Trigonal Ti4NbAl2C3 from first principles

The starting structure is that of Ti5Al2C3 (R-3m), with 1/5 of the Ti replaced by Nb in one ordered arrangement.

Structure relaxed by PBEsol in our DFT code. Relaxed separately: the machine-learned potential PET-MAD-S 1.6.

Computing times, on virtual CPUs of a shared Intel Xeon (Granite Rapids) server
Method | k-points | One run
PBEsol (our DFT code) | 12×12×12 | 1.9 min on 4 CPUs
r2SCAN (VASP) | 12×12×12 | not given
PET-MAD-S 1.6 | n/a | under 1 s on 1 CPU
One run is the wall time to compute the 10-atom cell from scratch, at fixed geometry with those k-points, plus any analysis of its bands, orbitals and charges, which differs between methods.

The density of states is a broadened average over interpolated bands, and can be 20% or more from the value at the Fermi level itself. The formation energy's elemental references include diamond-cubic C.

The crystal is trigonal (R3m). Its primitive cell in extended XYZ format, in Å:
10
Lattice="1.5305 2.6508 0 -1.5305 2.6508 0 0 -1.7672 16.0899" pbc="T T T"
C 0 3.534 9.263
C 0 0 6.731
C 0 0 0.017
Al 0 1.767 12.725
Al 0 1.767 3.405
Ti 0 1.767 8.024
Ti 0 3.534 5.675
Ti 0 3.534 1.144
Ti 0 0 14.969
Nb 0 0 10.452

Property | Method and value
Formation energy (eV/atom) | PBEsol gives −0.783, PET-MAD-S 1.6 gives −0.850
Bulk modulus (GPa) | PET-MAD-S 1.6 gives 157
Density of states within 0.4 eV of E_F (states/eV per atom) | PBEsol gives 0.35

At 0 K, PBEsol finds no imaginary vibration at the zone centre.